Computed properties of TiVC (P3m1)

TiVC was modelled from TiMoC (P3m1; itself made from Nb2C by substitution) by replacing Mo by V.

Method
VASP relaxed the cell in PBEsol, with PBE PAW potentials (C, Ti_sv, V_sv), a 520 eV cutoff, Gaussian smearing of 0.1 eV. A copy was also relaxed with the machine-learned potential PET-OMat-S.

Computing times, on virtual CPUs of a shared server
Method | k-points | One run
PBEsol (VASP) | 14×14×7 | 93 s on 1 CPU
PET-OMat-S | n/a | under 1 s on 1 CPU
One run is the wall time to compute the 3-atom cell from scratch, at fixed geometry with those k-points, plus any analysis of its bands, orbitals and charges, which differs between methods.

The density of states is a broadened average over interpolated bands, and can be 20% or more from the value at the Fermi level itself. The formation energy's elemental references include diamond-cubic C. The Fermi velocity is from interpolated bands, which at times puts it 10 to 20% too low.

Structure
The crystal is trigonal (P3m1). Its primitive cell in POSCAR format:
TiVC
1.0
2.9312 0 0
-1.4656 -2.5385 0
0 0 -4.6623
C Ti V
1 1 1
Direct
0 0 0.0108
0.6667 0.3333 0.7441
0.3333 0.6667 0.245

Stability
At 0 K, PET-OMat-S finds no imaginary vibration in a supercell of 24 atoms.

Properties
Property | PBEsol | PET-OMat-S
Formation energy (eV/atom) | −0.564 | −0.569
Volume per atom (Å³) | 11.56 | 11.98
Bulk modulus (GPa) | n/a | 174
Density of states at E_F (states/eV per atom) | 1.10 | n/a
Mean Fermi velocity (10⁵ m/s) | 2.2 | n/a

It has no band gap in PBEsol, and the states at the Fermi level are mainly V d and Ti d.